Relaxed structures: Cs2Ni3S4

One point defect at a time was put into Cs2Ni3S4: S vacancy; S-on-Ni antisite (site 2 of 2); S interstitial. The perfect cell has 36 atoms. Its lattice was held, and the atoms relaxed.

Cs2Ni3S4 (Fmmm), relaxed in HSE06:
{"group": "Fmmm", "cell": {"a": 5.935, "b": 10.064, "c": 15.184}, "sites": [["Cs", "8i", 0, 0, 0.3385], ["Ni", "4a", 0, 0, 0], ["Ni", "8e", 0.25, 0.25, 0], ["S", "16m", 0, 0.1676, 0.0936]]}

Cs2Ni3S4 (Fmmm), relaxed in PBEsol:
{"group": "Fmmm", "cell": {"a": 5.843, "b": 9.947, "c": 14.568}, "sites": [["Cs", "8i", 0, 0, 0.3391], ["Ni", "4a", 0, 0, 0], ["Ni", "8e", 0.25, 0.25, 0], ["S", "16m", 0, 0.1675, 0.0966]]}

Cs2Ni3S4 (Fmmm), relaxed in r2SCAN+rVV10:
{"group": "Fmmm", "cell": {"a": 5.891, "b": 9.997, "c": 14.396}, "sites": [["Cs", "8i", 0, 0, 0.3351], ["Ni", "4a", 0, 0, 0], ["Ni", "8e", 0.25, 0.25, 0], ["S", "16m", 0, 0.1678, 0.0987]]}

A neutral S vacancy in Cs2Ni3S4 (Fmmm), 36-atom cell, relaxed in HSE06:
35
Lattice="0 -10.0643 0 -5.9346 -5.0322 7.592 -5.9346 -5.0322 -7.592" pbc="T T T"
S -6.093 -6.81 -6.181
S -5.973 -13.419 -6.14
Cs -5.934 -10.077 -5.13
Cs -5.972 -15.113 -2.478
Cs -2.967 -10.019 -2.476
Cs -8.902 -10.101 -2.376
S -2.967 -3.327 -1.546
S -8.902 -16.808 -1.376
S -8.902 -13.405 -1.366
S -5.953 -11.742 -1.426
S -5.908 -8.383 -1.37
S -2.967 -6.701 -1.425
Ni -4.38 -12.614 -0.158
Ni -1.554 -2.55 -0.158
Ni -2.967 -4.921 -0.145
Ni -10.399 -17.631 0.042
Ni -8.902 -15.107 0.039
Ni -10.428 -12.602 0.032
Ni -7.375 -12.602 0.032
Ni -5.873 -10.092 0.029
Ni -0.061 -10.092 0.029
Ni -7.405 -7.566 0.042
Ni -4.436 -7.482 0.028
Ni -1.498 -7.482 0.028
S -5.776 -11.842 1.411
S -2.967 -6.505 1.415
S -8.902 -16.803 1.456
S -8.902 -13.409 1.453
S -5.896 -8.386 1.453
Cs -8.902 -10.103 2.444
Cs -2.967 -10.023 2.387
Cs -5.935 -5.045 2.462
Cs -5.897 -10.081 5.114
S -5.961 -13.415 6.222
S -5.916 -6.71 6.166

A neutral S vacancy in Cs2Ni3S4 (Fmmm), 36-atom cell, relaxed in PBEsol:
35
Lattice="0 -9.9471 0 -5.8431 -4.9736 7.2839 -5.8431 -4.9736 -7.2839" pbc="T T T"
S -5.875 -13.262 -5.856
S -5.975 -6.714 -5.863
Cs -5.839 -9.958 -4.936
Cs -5.878 -14.941 -2.376
Cs -2.922 -9.909 -2.371
Cs -8.765 -9.971 -2.291
S -8.765 -16.604 -1.376
S -8.765 -13.245 -1.358
S -5.864 -11.604 -1.414
S -5.818 -8.29 -1.364
S -2.922 -6.629 -1.413
S -2.922 -3.294 -1.444
Ni -4.34 -12.45 -0.128
Ni -2.922 -4.9 -0.111
Ni -1.503 -2.503 -0.128
Ni -10.238 -17.42 0.028
Ni -8.765 -14.928 0.026
Ni -10.266 -12.45 0.025
Ni -7.263 -12.45 0.025
Ni -5.791 -9.976 0.022
Ni -0.053 -9.976 0.022
Ni -7.291 -7.473 0.028
Ni -4.365 -7.404 0.02
Ni -1.478 -7.404 0.02
S -8.765 -16.603 1.43
S -8.765 -13.252 1.429
S -5.711 -11.688 1.42
S -5.812 -8.289 1.428
S -2.922 -6.466 1.423
Cs -8.765 -9.986 2.329
Cs -2.922 -9.905 2.301
Cs -5.847 -4.984 2.348
Cs -5.808 -9.968 4.908
S -5.869 -13.263 5.92
S -5.823 -6.63 5.87

A neutral S vacancy in Cs2Ni3S4 (Fmmm), 36-atom cell, relaxed in r2SCAN:
35
Lattice="0 -10.0453 0 -5.9145 -5.0226 7.4372 -5.9145 -5.0226 -7.4372" pbc="T T T"
S -5.943 -13.391 -5.996
S -6.043 -6.78 -6.008
Cs -5.911 -10.055 -5.009
Cs -5.941 -15.083 -2.451
Cs -8.872 -10.068 -2.374
Cs -2.957 -10.017 -2.445
S -8.872 -16.769 -1.39
S -8.872 -13.378 -1.375
S -5.939 -11.717 -1.428
S -5.89 -8.368 -1.377
S -2.957 -6.701 -1.424
S -2.957 -3.324 -1.439
Ni -4.398 -12.573 -0.132
Ni -2.957 -4.952 -0.118
Ni -1.516 -2.528 -0.132
Ni -10.362 -17.593 0.027
Ni -8.872 -15.076 0.025
Ni -10.387 -12.573 0.022
Ni -7.356 -12.573 0.022
Ni -5.865 -10.071 0.022
Ni -0.05 -10.071 0.022
Ni -7.381 -7.547 0.027
Ni -4.421 -7.479 0.021
Ni -1.493 -7.479 0.021
S -8.872 -16.768 1.441
S -8.872 -13.385 1.441
S -5.786 -11.802 1.429
S -5.886 -8.368 1.441
S -2.957 -6.531 1.434
Cs -8.872 -10.085 2.406
Cs -2.957 -10.005 2.376
Cs -5.918 -5.033 2.428
Cs -5.888 -10.061 4.986
S -5.89 -6.694 6.01
S -5.939 -13.391 6.06

A neutral S vacancy in Cs2Ni3S4 (Fmmm), 36-atom cell, relaxed in r2SCAN+rVV10:
35
Lattice="0 -9.9975 0 -5.8907 -4.9987 7.1979 -5.8907 -4.9987 -7.1979" pbc="T T T"
S -5.918 -13.324 -5.755
S -6.016 -6.748 -5.764
Cs -5.887 -10.005 -4.819
Cs -5.915 -15.012 -2.397
Cs -2.945 -9.969 -2.388
Cs -8.836 -10.012 -2.34
S -8.836 -16.69 -1.396
S -8.836 -13.31 -1.379
S -5.91 -11.665 -1.425
S -5.866 -8.328 -1.38
S -2.945 -6.667 -1.422
S -2.945 -3.306 -1.437
Ni -4.376 -12.516 -0.121
Ni -2.945 -4.926 -0.108
Ni -1.514 -2.518 -0.121
Ni -10.32 -17.509 0.024
Ni -8.836 -15.003 0.021
Ni -10.345 -12.513 0.023
Ni -7.327 -12.513 0.023
Ni -5.842 -10.023 0.023
Ni -0.048 -10.023 0.023
Ni -7.352 -7.511 0.024
Ni -4.403 -7.444 0.022
Ni -1.487 -7.444 0.022
S -8.836 -16.689 1.439
S -8.836 -13.32 1.44
S -5.765 -11.747 1.434
S -5.864 -8.325 1.442
S -2.945 -6.507 1.436
Cs -2.945 -9.964 2.337
Cs -8.836 -10.036 2.355
Cs -5.894 -5.006 2.379
Cs -5.867 -10.014 4.801
S -5.915 -13.327 5.818
S -5.871 -6.667 5.773

A neutral S-on-Ni antisite (site 2 of 2) in Cs2Ni3S4 (Fmmm), 36-atom cell, relaxed in HSE06:
{"group": "C2/m", "cell": {"a": 15.562, "b": 15.184, "c": 10.064, "beta": 130.3}, "sites": [["Cs", "8j", 0.1202, 0.3338, 0.3654], ["Cs", "8j", 0.1236, 0.1546, 0.8849], ["Ni", "2b", 0, 0.5, 0], ["Ni", "2c", 0, 0, 0.5], ["Ni", "2d", 0, 0.5, 0.5], ["Ni", "4i", 0.1227, 0.5, 0.8716], ["Ni", "4i", 0.1352, 0, 0.3958], ["Ni", "4i", 0.2399, 0.5, 0.7321], ["Ni", "4i", 0.2485, 0.5, 0.2426], ["S", "2a", 0, 0, 0], ["S", "8j", 0.1223, 0.4059, 0.705], ["S", "8j", 0.1233, 0.406, 0.0388], ["S", "8j", 0.1271, 0.094, 0.5526], ["S", "8j", 0.1411, 0.0964, 0.2373]]}

A neutral S-on-Ni antisite (site 2 of 2) in Cs2Ni3S4 (Fmmm), 36-atom cell, relaxed in PBEsol:
{"group": "C2/m", "cell": {"a": 15.346, "b": 14.568, "c": 9.947, "beta": 130.4}, "sites": [["Cs", "8j", 0.1197, 0.3339, 0.364], ["Cs", "8j", 0.1224, 0.1534, 0.8863], ["Ni", "2b", 0, 0.5, 0], ["Ni", "2c", 0, 0, 0.5], ["Ni", "2d", 0, 0.5, 0.5], ["Ni", "4i", 0.1228, 0.5, 0.8709], ["Ni", "4i", 0.1375, 0, 0.4001], ["Ni", "4i", 0.2378, 0.5, 0.7277], ["Ni", "4i", 0.2483, 0.5, 0.2413], ["S", "2a", 0, 0, 0], ["S", "8j", 0.1219, 0.4024, 0.7045], ["S", "8j", 0.1231, 0.4028, 0.0378], ["S", "8j", 0.1276, 0.0974, 0.5543], ["S", "8j", 0.1439, 0.0997, 0.2428]]}

A neutral S-on-Ni antisite (site 2 of 2) in Cs2Ni3S4 (Fmmm), 36-atom cell, relaxed in r2SCAN:
{"group": "C2/m", "cell": {"a": 15.519, "b": 14.874, "c": 10.045, "beta": 130.34}, "sites": [["Cs", "8j", 0.1196, 0.3321, 0.3642], ["Cs", "8j", 0.123, 0.1554, 0.8859], ["Ni", "2b", 0, 0.5, 0], ["Ni", "2c", 0, 0, 0.5], ["Ni", "2d", 0, 0.5, 0.5], ["Ni", "4i", 0.1227, 0.5, 0.8714], ["Ni", "4i", 0.1372, 0, 0.3995], ["Ni", "4i", 0.2379, 0.5, 0.7286], ["Ni", "4i", 0.2483, 0.5, 0.2418], ["S", "2a", 0, 0, 0], ["S", "8j", 0.1217, 0.4039, 0.7047], ["S", "8j", 0.1232, 0.4041, 0.0385], ["S", "8j", 0.1274, 0.096, 0.554], ["S", "8j", 0.1441, 0.0984, 0.2425]]}

A neutral S-on-Ni antisite (site 2 of 2) in Cs2Ni3S4 (Fmmm), 36-atom cell, relaxed in r2SCAN+rVV10:
{"group": "C2/m", "cell": {"a": 15.452, "b": 14.396, "c": 9.997, "beta": 130.32}, "sites": [["Cs", "8j", 0.1201, 0.3312, 0.3653], ["Cs", "8j", 0.1232, 0.1581, 0.8855], ["Ni", "2b", 0, 0.5, 0], ["Ni", "2c", 0, 0, 0.5], ["Ni", "2d", 0, 0.5, 0.5], ["Ni", "4i", 0.1227, 0.5, 0.8714], ["Ni", "4i", 0.1369, 0, 0.3985], ["Ni", "4i", 0.2383, 0.5, 0.7295], ["Ni", "4i", 0.2485, 0.5, 0.2423], ["S", "2a", 0, 0, 0], ["S", "8j", 0.1217, 0.4005, 0.7046], ["S", "8j", 0.1235, 0.4009, 0.0391], ["S", "8j", 0.1272, 0.0993, 0.5534], ["S", "8j", 0.1436, 0.1018, 0.2409]]}

A neutral S interstitial in Cs2Ni3S4 (Fmmm), 36-atom cell, relaxed in HSE06:
37
Lattice="0 -10.0643 0 -5.9346 -5.0322 7.592 -5.9346 -5.0322 -7.592" pbc="T T T"
S -5.963 -13.308 -6.426
S -5.963 -6.639 -6.197
Cs -5.963 -9.863 -5.155
S -5.963 -13.092 -4.43
Cs -8.861 -10.105 -2.49
Cs -3.064 -10.105 -2.49
Cs -5.963 -5.123 -2.068
S -8.872 -16.746 -1.464
S -3.054 -6.682 -1.464
S -8.924 -13.362 -1.396
S -5.963 -8.438 -1.389
S -3.002 -3.298 -1.396
S -5.963 -11.743 -1.328
Ni -10.368 -17.546 -0.095
Ni -1.558 -7.482 -0.095
Ni -8.927 -15.066 -0.01
Ni -10.416 -12.548 0.001
Ni -7.439 -7.554 0.001
Ni -4.487 -7.554 0.001
Ni -2.999 -5.002 -0.01
Ni -1.509 -2.484 0.001
Ni -7.455 -12.557 0.065
Ni -4.471 -12.557 0.065
Ni -5.963 -10.069 0.079
S -8.937 -16.769 1.376
S -8.961 -13.4 1.44
S -2.989 -6.705 1.376
S -2.964 -3.336 1.44
S -5.963 -11.753 1.5
S -5.963 -8.343 1.456
Cs -5.963 -15.076 2.499
Cs -9 -10.019 2.56
Cs -2.926 -10.019 2.56
Cs -5.963 -10.021 5.099
S -5.963 -13.377 6.085
S -5.963 -6.717 6.147
Ni -5.963 -15.087 7.53

A neutral S interstitial in Cs2Ni3S4 (Fmmm), 36-atom cell, relaxed in PBEsol:
37
Lattice="0 -9.9471 0 -5.8431 -4.9736 7.2839 -5.8431 -4.9736 -7.2839" pbc="T T T"
S -5.871 -13.145 -6.128
S -5.871 -6.56 -5.901
Cs -5.871 -9.732 -4.969
S -5.871 -12.842 -4.136
Cs -8.738 -9.976 -2.381
Cs -3.004 -9.976 -2.381
Cs -5.871 -5.098 -1.969
S -8.728 -16.555 -1.453
S -3.014 -6.608 -1.453
S -8.786 -13.211 -1.39
S -5.871 -8.354 -1.371
S -2.956 -3.264 -1.39
S -5.871 -11.616 -1.322
Ni -10.213 -17.348 -0.097
Ni -1.529 -7.4 -0.097
Ni -8.792 -14.894 -0.014
Ni -10.257 -12.398 -0.005
Ni -7.326 -7.475 0.008
Ni -4.416 -7.475 0.008
Ni -2.95 -4.947 -0.014
Ni -1.485 -2.451 -0.005
Ni -7.342 -12.417 0.057
Ni -4.4 -12.417 0.057
Ni -5.871 -9.962 0.081
S -8.803 -16.572 1.363
S -8.823 -13.244 1.422
S -5.871 -8.262 1.447
S -2.939 -6.624 1.363
S -2.919 -3.297 1.422
S -5.871 -11.626 1.483
Cs -5.871 -14.91 2.382
Cs -8.867 -9.894 2.433
Cs -2.875 -9.894 2.433
Cs -5.871 -9.916 4.903
S -5.871 -13.228 5.774
S -5.871 -6.637 5.849
Ni -5.871 -14.902 7.229

A neutral S interstitial in Cs2Ni3S4 (Fmmm), 36-atom cell, relaxed in r2SCAN:
37
Lattice="0 -10.0453 0 -5.9145 -5.0226 7.4372 -5.9145 -5.0226 -7.4372" pbc="T T T"
S -5.943 -13.279 -6.284
S -5.943 -6.619 -6.047
Cs -5.943 -9.832 -5.04
S -5.943 -13.026 -4.296
Cs -8.843 -10.078 -2.459
Cs -3.043 -10.078 -2.459
Cs -5.943 -5.136 -2.023
S -8.84 -16.719 -1.463
S -3.045 -6.674 -1.463
S -8.893 -13.338 -1.395
S -5.943 -8.432 -1.378
S -2.992 -3.293 -1.395
S -5.943 -11.72 -1.32
Ni -10.338 -17.516 -0.098
Ni -1.548 -7.471 -0.098
Ni -8.899 -15.039 -0.011
Ni -10.381 -12.52 -0.002
Ni -7.416 -7.545 0.007
Ni -4.469 -7.545 0.007
Ni -2.986 -4.994 -0.011
Ni -1.504 -2.475 -0.002
Ni -7.43 -12.536 0.064
Ni -4.456 -12.536 0.064
Ni -5.943 -10.054 0.087
S -8.911 -16.736 1.372
S -8.93 -13.372 1.437
S -2.974 -6.691 1.372
S -2.955 -3.327 1.437
S -5.943 -11.736 1.502
S -5.943 -8.333 1.461
Cs -5.943 -15.055 2.46
Cs -8.968 -10 2.513
Cs -2.917 -10 2.513
Cs -5.943 -10.009 4.98
S -5.943 -13.355 5.912
S -5.943 -6.707 5.992
Ni -5.943 -15.052 7.374

A neutral S interstitial in Cs2Ni3S4 (Fmmm), 36-atom cell, relaxed in r2SCAN+rVV10:
37
Lattice="0 -9.9975 0 -5.8907 -4.9987 7.1979 -5.8907 -4.9987 -7.1979" pbc="T T T"
S -5.919 -13.212 -6.068
S -5.919 -6.577 -5.807
Cs -5.919 -9.774 -4.869
S -5.919 -12.909 -4.093
Cs -8.808 -10.032 -2.412
Cs -3.03 -10.032 -2.412
Cs -5.919 -5.136 -1.948
S -8.798 -16.645 -1.473
S -3.039 -6.647 -1.473
S -8.855 -13.271 -1.394
S -5.919 -8.403 -1.372
S -2.983 -3.274 -1.394
S -5.919 -11.662 -1.302
Ni -10.296 -17.436 -0.118
Ni -1.541 -7.439 -0.118
Ni -8.867 -14.97 -0.014
Ni -10.339 -12.458 -0.002
Ni -7.39 -7.518 0.01
Ni -4.447 -7.518 0.01
Ni -2.97 -4.972 -0.014
Ni -1.499 -2.46 -0.002
Ni -7.402 -12.475 0.073
Ni -4.436 -12.475 0.073
Ni -5.919 -10.008 0.106
S -8.885 -16.662 1.367
S -8.898 -13.31 1.441
S -2.953 -6.665 1.367
S -2.94 -3.312 1.441
S -5.919 -11.687 1.518
S -5.919 -8.287 1.471
Cs -5.919 -14.991 2.398
Cs -8.943 -9.944 2.452
Cs -2.895 -9.944 2.452
Cs -5.919 -9.962 4.792
S -5.919 -13.293 5.65
S -5.919 -6.685 5.744
Ni -5.919 -14.98 7.119
